Relaxed structures: TiNbSiGe

Films of TiNbSiGe with (010) faces were cut to different thicknesses. Each has the bulk's composition, and bare surfaces. Indices refer to the conventional cell of the ordered crystal (Cm). The in-plane lattice was held at the bulk's, and all atoms relaxed.

The (010) surface of TiNbSiGe (Cm), 3.6 Å film, relaxed in PBE:
8
Lattice="7.5812 0.0004 0 -0.0018 4.6582 0 0 0 14.8102" pbc="T T F"
Si 1.884 0.88 6.349
Ge 5.688 0.078 6.432
Nb 4.14 2.305 6.598
Ti 7.239 2.341 6.62
Ti 3.449 0.012 8.191
Nb 0.349 4.634 8.212
Ge 1.897 2.407 8.379
Si 5.673 3.21 8.461

The (010) surface of TiNbSiGe (Cm), 3.6 Å film, relaxed in r2SCAN:
8
Lattice="7.535 0.0011 0 -0.0013 4.6375 0 0 0 14.8102" pbc="T T F"
Si 1.865 0.884 6.353
Ge 5.661 0.074 6.457
Nb 4.118 2.295 6.585
Ti 7.193 2.329 6.627
Ti 3.426 0.009 8.184
Nb 0.349 4.613 8.225
Ge 1.892 2.392 8.353
Si 5.632 3.204 8.458

The (010) surface of TiNbSiGe (Cm), 5.4 Å film, relaxed in PBE:
12
Lattice="7.5812 0.0004 0 -0.0018 4.6582 0 0 0 16.6203" pbc="T T F"
Si 2.21 0.835 6.33
Ge 5.937 4.304 6.257
Ti 7.169 1.907 6.701
Nb 3.406 3.224 6.849
Ti 4.313 0.803 8.31
Ge 1.602 2.079 8.31
Si 5.556 3.025 8.31
Nb 0.352 4.34 8.31
Nb 3.406 3.224 9.771
Ti 7.169 1.907 9.919
Si 2.21 0.835 10.29
Ge 5.937 4.304 10.363

The (010) surface of TiNbSiGe (Cm), 5.4 Å film, relaxed in r2SCAN:
12
Lattice="7.535 0.0011 0 -0.0013 4.6375 0 0 0 16.6203" pbc="T T F"
Ge 5.906 4.277 6.284
Si 2.188 0.836 6.352
Ti 7.125 1.89 6.704
Nb 3.391 3.212 6.823
Ti 4.271 0.797 8.31
Ge 1.607 2.09 8.31
Si 5.513 3.007 8.31
Nb 0.357 4.332 8.31
Nb 3.391 3.212 9.797
Ti 7.125 1.89 9.917
Si 2.188 0.836 10.268
Ge 5.906 4.277 10.336

The (010) surface of TiNbSiGe (Cm), 7.2 Å film, relaxed in PBE:
16
Lattice="7.5812 0.0004 0 -0.0018 4.6582 0 0 0 18.4304" pbc="T T F"
Si 1.968 4.596 6.191
Ti 0.44 2.247 6.581
Nb 3.409 2.263 6.597
Ge 5.687 0.82 6.705
Si 5.643 3.145 7.908
Nb 0.308 0.09 8.381
Ti 3.41 0.129 8.432
Ge 1.873 2.577 8.648
Ge 5.664 0.248 9.783
Nb 4.098 2.42 10.05
Ti 7.2 2.458 9.998
Si 1.854 0.816 10.522
Ge 1.895 3.149 11.725
Ti 4.23 4.576 11.85
Nb 7.198 4.592 11.834
Si 5.759 2.267 12.24

The (010) surface of TiNbSiGe (Cm), 7.2 Å film, relaxed in r2SCAN:
16
Lattice="7.535 0.0011 0 -0.0013 4.6375 0 0 0 18.4304" pbc="T T F"
Si 1.95 4.573 6.189
Ti 0.444 2.236 6.585
Nb 3.385 2.256 6.595
Ge 5.654 0.842 6.74
Si 5.61 3.153 7.91
Nb 0.31 0.079 8.38
Ti 3.384 0.114 8.426
Ge 1.863 2.545 8.645
Ge 5.632 0.227 9.786
Ti 7.151 2.434 10.005
Nb 4.077 2.399 10.051
Si 1.843 0.834 10.521
Ge 1.885 3.16 11.691
Ti 4.211 4.555 11.846
Nb 7.152 4.575 11.836
Si 5.718 2.254 12.242

The (010) surface of TiNbSiGe (Cm), 9.1 Å film, relaxed in PBE:
20
Lattice="7.5812 0.0004 0 -0.0018 4.6582 0 0 0 20.2406" pbc="T T F"
Ge 5.681 0.911 6.325
Si 1.952 0.104 6.39
Ti 0.391 2.417 6.591
Nb 3.421 2.467 6.617
Si 5.69 2.786 7.982
Ti 3.8 0.233 8.311
Nb 7.574 0.168 8.305
Ge 1.852 2.202 8.639
Ge 5.661 0.383 10.12
Ti 7.267 2.616 10.12
Nb 4.045 2.65 10.12
Si 1.895 4.456 10.12
Ge 1.852 2.202 11.602
Ti 3.8 0.233 11.93
Nb 7.574 0.168 11.936
Si 5.69 2.786 12.259
Ti 0.391 2.417 13.65
Nb 3.421 2.467 13.623
Si 1.952 0.104 13.85
Ge 5.681 0.911 13.915

The (010) surface of TiNbSiGe (Cm), 9.1 Å film, relaxed in r2SCAN:
20
Lattice="7.535 0.0011 0 -0.0013 4.6375 0 0 0 20.2406" pbc="T T F"
Ge 5.649 0.937 6.315
Si 1.935 0.118 6.414
Ti 0.393 2.426 6.602
Nb 3.395 2.465 6.618
Si 5.66 2.723 8
Ti 3.804 0.24 8.301
Nb 7.497 0.187 8.304
Ge 1.848 2.155 8.638
Ge 5.619 0.374 10.12
Nb 4.013 2.643 10.12
Ti 7.235 2.611 10.12
Si 1.879 4.412 10.12
Ge 1.848 2.155 11.603
Ti 3.804 0.24 11.939
Nb 7.497 0.187 11.937
Si 5.66 2.723 12.241
Ti 0.393 2.426 13.639
Nb 3.395 2.465 13.622
Si 1.935 0.118 13.827
Ge 5.649 0.937 13.925
